Orthorhombic Mn2FeB2 from first principles

Mn2FeB2 was built from Mn2CoB2 (Cmmm) by replacing Co by Fe.

How was it computed?
Structure relaxed by r2SCAN in our DFT code. Also run on that structure: optB88-vdW (VASP). Relaxed separately: PBEsol (our DFT code) and the machine-learned potential PET-OMat-S.

Computing times, on virtual CPUs of a shared AMD EPYC server
Method | k-points | One run
r2SCAN (our DFT code) | 13×13×13 | 2.7 min on 1 CPU
PBEsol (our DFT code) | 13×13×13 | 60 s on 1 CPU
optB88-vdW (VASP) | 13×13×13 | not given
MGGAC (VASP) | 13×13×13 | not given
r2SCAN+rVV10 (our DFT code) | 13×13×13 | 91 s on 1 CPU
RPA@PBEsol (VASP) | n/a | not given
PET-OMat-S | n/a | under 1 s on 1 CPU
PBEsol+DMFT (w2dynamics) | 14×14×14 | not given
One run is the wall time to compute the 5-atom cell from scratch, at fixed geometry with those k-points, plus any analysis of its bands, orbitals and charges, which differs between methods. The RPA's time for a cell covers about twenty starts of its program, on the primitive cell and several k-meshes, which count as one run. DMFT's k-points and times are for primitive cells, which can have fewer atoms, and one run covers its bands and all the iterations of its loop.

r2SCAN tends to overstate a metal's moments. The formation energy's elemental references include antiferromagnetic fcc Mn. The density of states is a broadened average over interpolated bands, and can be 20% or more from the value at the Fermi level itself. Bulk Mn2FeB2 was computed with parallel spins. At its relaxed geometry under PBEsol, the lower of two antiparallel starts ends within 15 meV per magnetic atom, so the true order is left open. That test may not hold for r2SCAN, which finds much larger moments.

Where are the atoms?
Orthorhombic, Cmmm (No. 65), with a = 2.926 Å, b = 10.663 Å, c = 2.905 Å
B 4j (0, 0.2966, 1/2)
Mn 4i (0, 0.1406, 0)
Fe 2c (0, 1/2, 1/2)

What is known of its stability?
At 0 K, r2SCAN finds no imaginary vibration at the zone centre. The RPA's numerical error is about 5 meV per atom in a crystal with a clear gap and 15 in one without (40 in a magnetic metal), or at times three times that, so it doesn't resolve smaller differences. Its formation energies count from magnetic elements whose own energies can be 0.1 to 0.2 eV per atom off. In RPA@PBEsol (VASP), at the r2SCAN geometry and so with some strain energy, this crystal's formation energy from the elements is −0.333 eV/atom.

What does the calculation predict?
Property | r2SCAN | PBEsol | PET-OMat-S | optB88-vdW
Formation energy (eV/atom) | −0.319 | −0.387 | −0.357 | n/a
Spin moment per atom (μB) | 1.34 | 1.01 | n/a | 1.10
Volume per atom (Å³) | 9.06 | 8.64 | 8.96 | n/a
Bulk modulus (GPa) | n/a | 248 | 212 | n/a
Density of states at E_F (states/eV per atom) | 0.40 | 0.80 | n/a | 0.74
Shear modulus (GPa) | n/a | 156 | 124 | n/a
Debye temperature from elasticity (K) | n/a | 749 | 673 | n/a

It has no band gap in r2SCAN, and the states at the Fermi level are mainly Mn d and Fe d. Dynamical mean-field theory (PBEsol+DMFT in w2dynamics; U = 6.6 eV and J = 0.82 eV on Fe d; U = 6 eV and J = 0.76 eV on Mn d) describes the paramagnet at 600 K. Such results depend on U and J. The paramagnet is a bad metal, in which d electrons of Fe scatter too strongly to form quasiparticles, so it has no mass enhancement. It has unscreened d moments of up to 1.8 μB.